Computed properties of In5GaSb6 (Cm)

In5GaSb6 was built from InAs (F-43m) by replacing 16.7% of the In by Ga in an ordered pattern, then replacing As by Sb.

How was it computed?
The DFT code relaxed the cell in PBE, with the DFT code's soft PAW datasets, plane waves to 420 eV, Gaussian smearing of 0.02 eV. A copy was also relaxed with the machine-learned potential PET-MAD-S 1.6.

Computing times, on virtual CPUs of a shared Intel Xeon (Granite Rapids) server
Method | k-points | One run
PBE | 4×4×4 | 4.5 min on 1 CPU
r2SCAN | 4×4×4 | 1.8 min on 1 CPU
PET-MAD-S 1.6 | n/a | 2 s on 1 CPU
One run is the wall time to compute the 12-atom cell from scratch, at fixed geometry with those k-points, plus any analysis of its bands, orbitals and charges, which differs between methods.

Where are the atoms?
Monoclinic, Cm (No. 8), with a = 8.038 Å, b = 13.926 Å, c = 8.042 Å, β = 109.4°
Sb 2a (0.004, 0, 0.017), 4b (0.001, 0.3322, 0.998), 4b (0.005, 0.1589, 0.496), 2a (0.485, 0, 0.495)
Ga 2a (0.125, 0, 0.376)
In 4b (0.125, 0.3327, 0.375), 4b (0.125, 0.1636, 0.875), 2a (0.625, 0, 0.874)

In has 4 Sb at 2.85 to 2.89 Å; Ga has 4 Sb at 2.72 to 2.73 Å.

What does the calculation predict?
Method | Formation energy (eV/atom) | Volume per atom (Å³) | Bulk modulus (GPa)
PBE | −0.124 | 35.37 | n/a
PET-MAD-S 1.6 | −0.232 | 33.92 | 44

It has no band gap in PBE.

What is known of its stability?
At 0 K, PET-MAD-S 1.6 finds no imaginary vibration at the zone centre.